Relaxed structures: NiS

Films of NiS with (11-20) faces were cut to different thicknesses. Each has the bulk's composition, and bare surfaces. The in-plane lattice was held at the bulk's, and all atoms relaxed.

NiS (R3m), relaxed in PBE (SIESTA):
{"group": "R3m", "cell": {"a": 9.608, "c": 3.155}, "sites": [["Ni", "9b", 0.1761, 0.0881, 0.4845], ["S", "9b", 0.1087, 0.5544, 0.674]]}

The (11-20) surface of NiS (R3m), 4.7 Å film, relaxed in PBE (SIESTA):
6
Lattice="3.1549 0 0 -1.0516 5.5469 0 0 0 16.1733" pbc="T T F"
S 1.085 3.637 6.387
Ni 2.619 2.113 6.883
S 0.967 0.903 8.087
Ni -0.41 4.238 8.087
Ni 2.619 2.113 9.29
S 1.085 3.637 9.787

The (11-20) surface of NiS (R3m), 9.4 Å film, relaxed in PBE (SIESTA):
12
Lattice="3.1549 0 0 -1.0516 5.5469 0 0 0 20.8801" pbc="T T F"
S 1.032 3.602 6.319
Ni 2.567 2.079 6.877
S 0.949 0.895 7.923
Ni -0.435 4.235 8.022
Ni 2.747 2.087 9.368
S 1.104 3.743 9.631
S 0.053 0.97 11.25
Ni 0.644 4.86 11.512
Ni 1.669 1.462 12.858
S 2 3.668 12.957
Ni 0.464 4.852 14.003
S -0.02 0.829 14.561

The (11-20) surface of NiS (R3m), 14.1 Å film, relaxed in PBE (SIESTA):
18
Lattice="3.1549 0 0 -1.0516 5.5469 0 0 0 25.5869" pbc="T T F"
S 1.005 3.606 6.275
Ni 2.541 2.081 6.822
S 0.923 0.892 7.864
Ni -0.461 4.236 7.987
Ni 2.712 2.075 9.306
S 1.072 3.728 9.589
S 0.037 0.944 11.175
Ni 0.633 4.824 11.519
Ni 1.683 1.466 12.793
S 2.132 3.686 12.793
Ni 0.633 4.824 14.068
S 0.037 0.944 14.412
S 1.072 3.728 15.998
Ni 2.712 2.075 16.28
Ni -0.461 4.236 17.6
S 0.923 0.892 17.723
Ni 2.541 2.081 18.765
S 1.005 3.606 19.312

The (11-20) surface of NiS (R3m), 18.8 Å film, relaxed in PBE (SIESTA):
24
Lattice="3.1549 0 0 -1.0516 5.5469 0 0 0 30.2937" pbc="T T F"
S 0.989 3.604 6.226
Ni 2.526 2.08 6.774
S 0.908 0.891 7.816
Ni -0.476 4.235 7.938
Ni 2.698 2.074 9.26
S 1.058 3.728 9.539
S 0.022 0.944 11.129
Ni 0.62 4.823 11.468
S 2.121 3.683 12.737
Ni 1.669 1.466 12.753
Ni 0.617 4.817 14.011
S 0.021 0.935 14.366
S 1.073 3.709 15.927
Ni 2.721 2.043 16.283
Ni -0.434 4.24 17.541
S 1.069 0.909 17.556
Ni 2.724 2.05 18.826
S 1.074 3.718 19.165
S 0.007 0.955 20.755
Ni 0.595 4.848 21.034
Ni 1.628 1.462 22.356
S 1.959 3.664 22.478
Ni 0.422 4.853 23.519
S -0.062 0.831 24.068
